Relaxed structures: HgZnSSe

Films of HgZnSSe with (11-20) faces were cut to different thicknesses. Each has the bulk's composition, and bare surfaces. Indices refer to the conventional cell of the ordered crystal (R3m). The in-plane lattice was held at the bulk's, and all atoms relaxed.

The (11-20) surface of HgZnSSe (R3m), 4.1 Å film, relaxed in PBEsol:
8
Lattice="7.0436 -0.0028 0 -2.3443 6.6406 0 0 0 15.0346" pbc="T T F"
S 3.818 2.418 6.281
Se -1.118 5.652 6.345
Hg 3.397 0.133 7.19
Zn 5.648 3.411 7.167
Hg 2.225 3.454 7.845
Zn 6.82 0.091 7.868
Se 0.055 2.332 8.689
S 2.646 5.739 8.754

The (11-20) surface of HgZnSSe (R3m), 8.1 Å film, relaxed in PBEsol:
16
Lattice="7.0436 -0.0028 0 -2.3443 6.6406 0 0 0 19.1037" pbc="T T F"
S 3.735 2.482 6.232
Se -1.265 5.729 6.396
Hg 3.319 0.171 7.04
Zn 5.602 3.438 7.064
Hg 2.456 3.341 8.187
Zn 4.73 6.531 8.42
Se 0.023 2.372 8.615
S 2.547 5.806 8.685
S 3.719 2.486 10.418
Se -1.149 5.692 10.489
Zn 5.902 3.211 10.684
Hg 3.628 0.021 10.917
Zn 6.775 0.118 12.04
Hg 2.147 3.491 12.063
Se -0.093 2.409 12.708
S 2.563 5.802 12.872

The (11-20) surface of HgZnSSe (R3m), 12.2 Å film, relaxed in PBEsol:
24
Lattice="7.0436 -0.0028 0 -2.3443 6.6406 0 0 0 23.1728" pbc="T T F"
S 3.715 2.528 6.231
Se -1.316 5.748 6.428
Hg 3.267 0.217 6.976
Zn 5.592 3.45 7.077
Hg 2.464 3.329 8.247
Zn 4.707 6.545 8.479
Se 0.013 2.385 8.627
S 2.515 5.822 8.604
S 3.69 2.504 10.439
Se -1.223 5.723 10.548
Zn 5.869 3.252 10.634
Hg 1.255 6.622 10.727
Hg 2.428 3.302 12.446
Zn 4.697 6.573 12.539
Se -0.051 2.403 12.624
S 2.518 5.824 12.733
Se -1.159 5.706 14.546
S 3.687 2.502 14.569
Zn 5.879 3.225 14.693
Hg 3.636 0.009 14.926
Zn 6.764 0.13 16.096
Hg 2.095 3.537 16.196
Se -0.144 2.428 16.744
S 2.543 5.848 16.941

The (11-20) surface of HgZnSSe (R3m), 16.3 Å film, relaxed in PBEsol:
32
Lattice="7.0436 -0.0028 0 -2.3443 6.6406 0 0 0 27.242" pbc="T T F"
S 3.709 2.552 6.231
Se -1.332 5.757 6.443
Hg 3.248 0.242 6.953
Zn 5.588 3.458 7.088
Hg 2.46 3.336 8.26
Zn 4.698 6.554 8.5
Se 0.007 2.395 8.639
S 2.503 5.835 8.572
S 3.679 2.518 10.448
Zn 5.858 3.264 10.641
Se -1.249 5.735 10.579
Hg 1.226 6.633 10.665
Hg 2.427 3.288 12.485
Se -0.057 2.412 12.632
Zn 4.679 6.585 12.592
S 2.504 5.819 12.665
S 3.676 2.498 14.577
Zn 5.851 3.264 14.65
Se -1.229 5.732 14.61
Hg 1.255 6.609 14.757
Hg 2.398 3.312 16.577
Zn 4.686 6.584 16.601
Se -0.077 2.414 16.663
S 2.507 5.838 16.793
Se -1.165 5.716 18.603
S 3.675 2.514 18.67
Zn 5.87 3.233 18.741
Hg 3.632 0.016 18.982
Zn 6.76 0.138 20.154
Hg 2.076 3.562 20.289
Se -0.159 2.437 20.799
S 2.537 5.872 21.011
